Relaxed structures: Zr2AuNiCu2In2

In Zr2AuNiCu2In2, every Zr atom was replaced by Ti, Hf or Ta. Each began in the structure of Zr2AuNiCu2In2, and the atoms and the lattice relaxed within its symmetry.

Zr2AuNiCu2In2 (P-4m2), relaxed in HSE06 (our DFT code):
{"group": "P-4m2", "cell": {"a": 4.545, "c": 6.557}, "sites": [["Au", "1c", 0.5, 0.5, 0.5], ["Cu", "1b", 0.5, 0.5, 0], ["Cu", "1d", 0, 0, 0.5], ["In", "2g", 0, 0.5, 0.7631], ["Ni", "1a", 0, 0, 0], ["Zr", "2g", 0, 0.5, 0.2364]]}

Zr2AuNiCu2In2 (P-4m2), relaxed in HSE12s+SOC (our DFT code):
{"group": "P-4m2", "cell": {"a": 4.543, "c": 6.551}, "sites": [["Au", "1c", 0.5, 0.5, 0.5], ["Cu", "1b", 0.5, 0.5, 0], ["Cu", "1d", 0, 0, 0.5], ["In", "2g", 0, 0.5, 0.7633], ["Ni", "1a", 0, 0, 0], ["Zr", "2g", 0, 0.5, 0.237]]}

Ti2AuNiCu2In2 (P-4m2), relaxed in PBEsol (our DFT code):
{"group": "P-4m2", "cell": {"a": 4.337, "c": 6.46}, "sites": [["Au", "1c", 0.5, 0.5, 0.5], ["Cu", "1b", 0.5, 0.5, 0], ["Cu", "1d", 0, 0, 0.5], ["In", "2g", 0, 0.5, 0.7652], ["Ni", "1a", 0, 0, 0], ["Ti", "2g", 0, 0.5, 0.2337]]}

Ti2AuNiCu2In2 (P-4m2), relaxed in optPBE-vdW (VASP):
{"group": "P-4m2", "cell": {"a": 4.417, "c": 6.585}, "sites": [["Au", "1c", 0.5, 0.5, 0.5], ["Cu", "1b", 0.5, 0.5, 0], ["Cu", "1d", 0, 0, 0.5], ["In", "2g", 0, 0.5, 0.7659], ["Ni", "1a", 0, 0, 0], ["Ti", "2g", 0, 0.5, 0.2338]]}

Ti2AuNiCu2In2 (P-4m2), relaxed in r2SCAN+rVV10 (our DFT code):
{"group": "P-4m2", "cell": {"a": 4.349, "c": 6.463}, "sites": [["Au", "1c", 0.5, 0.5, 0.5], ["Cu", "1b", 0.5, 0.5, 0], ["Cu", "1d", 0, 0, 0.5], ["In", "2g", 0, 0.5, 0.7651], ["Ni", "1a", 0, 0, 0], ["Ti", "2g", 0, 0.5, 0.2338]]}

Ti2AuNiCu2In2 (P-4m2), relaxed in HSE06 (our DFT code):
{"group": "P-4m2", "cell": {"a": 4.397, "c": 6.419}, "sites": [["Au", "1c", 0.5, 0.5, 0.5], ["Cu", "1b", 0.5, 0.5, 0], ["Cu", "1d", 0, 0, 0.5], ["In", "2g", 0, 0.5, 0.7653], ["Ni", "1a", 0, 0, 0], ["Ti", "2g", 0, 0.5, 0.235]]}

Ti2AuNiCu2In2 (P-4m2), relaxed in HSE12s+SOC (our DFT code):
{"group": "P-4m2", "cell": {"a": 4.384, "c": 6.435}, "sites": [["Au", "1c", 0.5, 0.5, 0.5], ["Cu", "1b", 0.5, 0.5, 0], ["Cu", "1d", 0, 0, 0.5], ["In", "2g", 0, 0.5, 0.7657], ["Ni", "1a", 0, 0, 0], ["Ti", "2g", 0, 0.5, 0.2352]]}

Hf2AuNiCu2In2 (P-4m2), relaxed in PBEsol (our DFT code):
{"group": "P-4m2", "cell": {"a": 4.47, "c": 6.529}, "sites": [["Au", "1c", 0.5, 0.5, 0.5], ["Cu", "1b", 0.5, 0.5, 0], ["Cu", "1d", 0, 0, 0.5], ["Hf", "2g", 0, 0.5, 0.2363], ["In", "2g", 0, 0.5, 0.7639], ["Ni", "1a", 0, 0, 0]]}

Hf2AuNiCu2In2 (P-4m2), relaxed in optPBE-vdW (VASP):
{"group": "P-4m2", "cell": {"a": 4.545, "c": 6.648}, "sites": [["Au", "1c", 0.5, 0.5, 0.5], ["Cu", "1b", 0.5, 0.5, 0], ["Cu", "1d", 0, 0, 0.5], ["Hf", "2g", 0, 0.5, 0.2365], ["In", "2g", 0, 0.5, 0.7649], ["Ni", "1a", 0, 0, 0]]}

Hf2AuNiCu2In2 (P-4m2), relaxed in r2SCAN+rVV10 (our DFT code):
{"group": "P-4m2", "cell": {"a": 4.478, "c": 6.536}, "sites": [["Au", "1c", 0.5, 0.5, 0.5], ["Cu", "1b", 0.5, 0.5, 0], ["Cu", "1d", 0, 0, 0.5], ["Hf", "2g", 0, 0.5, 0.2362], ["In", "2g", 0, 0.5, 0.7638], ["Ni", "1a", 0, 0, 0]]}

Hf2AuNiCu2In2 (P-4m2), relaxed in HSE06 (our DFT code):
{"group": "P-4m2", "cell": {"a": 4.527, "c": 6.537}, "sites": [["Au", "1c", 0.5, 0.5, 0.5], ["Cu", "1b", 0.5, 0.5, 0], ["Cu", "1d", 0, 0, 0.5], ["Hf", "2g", 0, 0.5, 0.2369], ["In", "2g", 0, 0.5, 0.7638], ["Ni", "1a", 0, 0, 0]]}

Hf2AuNiCu2In2 (P-4m2), relaxed in HSE12s+SOC (our DFT code):
{"group": "P-4m2", "cell": {"a": 4.524, "c": 6.533}, "sites": [["Au", "1c", 0.5, 0.5, 0.5], ["Cu", "1b", 0.5, 0.5, 0], ["Cu", "1d", 0, 0, 0.5], ["Hf", "2g", 0, 0.5, 0.2374], ["In", "2g", 0, 0.5, 0.764], ["Ni", "1a", 0, 0, 0]]}

Ta2AuNiCu2In2 (P-4m2), relaxed in PBEsol (our DFT code):
{"group": "P-4m2", "cell": {"a": 4.367, "c": 6.566}, "sites": [["Au", "1c", 0.5, 0.5, 0.5], ["Cu", "1b", 0.5, 0.5, 0], ["Cu", "1d", 0, 0, 0.5], ["In", "2g", 0, 0.5, 0.7622], ["Ni", "1a", 0, 0, 0], ["Ta", "2g", 0, 0.5, 0.2289]]}

Ta2AuNiCu2In2 (P-4m2), relaxed in optPBE-vdW (VASP):
{"group": "P-4m2", "cell": {"a": 4.446, "c": 6.675}, "sites": [["Au", "1c", 0.5, 0.5, 0.5], ["Cu", "1b", 0.5, 0.5, 0], ["Cu", "1d", 0, 0, 0.5], ["In", "2g", 0, 0.5, 0.7626], ["Ni", "1a", 0, 0, 0], ["Ta", "2g", 0, 0.5, 0.2287]]}

Ta2AuNiCu2In2 (P-4m2), relaxed in r2SCAN+rVV10 (our DFT code):
{"group": "P-4m2", "cell": {"a": 4.381, "c": 6.547}, "sites": [["Au", "1c", 0.5, 0.5, 0.5], ["Cu", "1b", 0.5, 0.5, 0], ["Cu", "1d", 0, 0, 0.5], ["In", "2g", 0, 0.5, 0.7619], ["Ni", "1a", 0, 0, 0], ["Ta", "2g", 0, 0.5, 0.2292]]}

Ta2AuNiCu2In2 (P-4m2), relaxed in HSE06 (our DFT code):
{"group": "P-4m2", "cell": {"a": 4.431, "c": 6.497}, "sites": [["Au", "1c", 0.5, 0.5, 0.5], ["Cu", "1b", 0.5, 0.5, 0], ["Cu", "1d", 0, 0, 0.5], ["In", "2g", 0, 0.5, 0.761], ["Ni", "1a", 0, 0, 0], ["Ta", "2g", 0, 0.5, 0.2281]]}

Ta2AuNiCu2In2 (P-4m2), relaxed in HSE12s+SOC (our DFT code):
{"group": "P-4m2", "cell": {"a": 4.427, "c": 6.491}, "sites": [["Au", "1c", 0.5, 0.5, 0.5], ["Cu", "1b", 0.5, 0.5, 0], ["Cu", "1d", 0, 0, 0.5], ["In", "2g", 0, 0.5, 0.761], ["Ni", "1a", 0, 0, 0], ["Ta", "2g", 0, 0.5, 0.2279]]}

Ti2AuNiCu2In2 (P-4m2), held on the lattice of Zr2AuNiCu2In2, relaxed in r2SCAN (our DFT code):
{"group": "P-4m2", "cell": {"a": 4.525, "c": 6.591}, "sites": [["Au", "1c", 0.5, 0.5, 0.5], ["Cu", "1b", 0.5, 0.5, 0], ["Cu", "1d", 0, 0, 0.5], ["In", "2g", 0, 0.5, 0.7651], ["Ni", "1a", 0, 0, 0], ["Ti", "2g", 0, 0.5, 0.2334]]}

Ti2AuNiCu2In2 (P-4m2), held on the lattice of Zr2AuNiCu2In2, relaxed in PBEsol (our DFT code):
{"group": "P-4m2", "cell": {"a": 4.494, "c": 6.547}, "sites": [["Au", "1c", 0.5, 0.5, 0.5], ["Cu", "1b", 0.5, 0.5, 0], ["Cu", "1d", 0, 0, 0.5], ["In", "2g", 0, 0.5, 0.765], ["Ni", "1a", 0, 0, 0], ["Ti", "2g", 0, 0.5, 0.2336]]}

Ti2AuNiCu2In2 (P-4m2), held on the lattice of Zr2AuNiCu2In2, relaxed in optPBE-vdW (VASP):
{"group": "P-4m2", "cell": {"a": 4.574, "c": 6.671}, "sites": [["Au", "1c", 0.5, 0.5, 0.5], ["Cu", "1b", 0.5, 0.5, 0], ["Cu", "1d", 0, 0, 0.5], ["In", "2g", 0, 0.5, 0.766], ["Ni", "1a", 0, 0, 0], ["Ti", "2g", 0, 0.5, 0.2335]]}

Ti2AuNiCu2In2 (P-4m2), held on the lattice of Zr2AuNiCu2In2, relaxed in r2SCAN+rVV10 (our DFT code):
{"group": "P-4m2", "cell": {"a": 4.508, "c": 6.565}, "sites": [["Au", "1c", 0.5, 0.5, 0.5], ["Cu", "1b", 0.5, 0.5, 0], ["Cu", "1d", 0, 0, 0.5], ["In", "2g", 0, 0.5, 0.7649], ["Ni", "1a", 0, 0, 0], ["Ti", "2g", 0, 0.5, 0.2338]]}

Ti2AuNiCu2In2 (P-4m2), held on the lattice of Zr2AuNiCu2In2, relaxed in HSE06 (our DFT code):
{"group": "P-4m2", "cell": {"a": 4.545, "c": 6.558}, "sites": [["Au", "1c", 0.5, 0.5, 0.5], ["Cu", "1b", 0.5, 0.5, 0], ["Cu", "1d", 0, 0, 0.5], ["In", "2g", 0, 0.5, 0.7657], ["Ni", "1a", 0, 0, 0], ["Ti", "2g", 0, 0.5, 0.2351]]}

Ti2AuNiCu2In2 (P-4m2), held on the lattice of Zr2AuNiCu2In2, relaxed in HSE12s+SOC (our DFT code):
{"group": "P-4m2", "cell": {"a": 4.543, "c": 6.55}, "sites": [["Au", "1c", 0.5, 0.5, 0.5], ["Cu", "1b", 0.5, 0.5, 0], ["Cu", "1d", 0, 0, 0.5], ["In", "2g", 0, 0.5, 0.7662], ["Ni", "1a", 0, 0, 0], ["Ti", "2g", 0, 0.5, 0.2361]]}
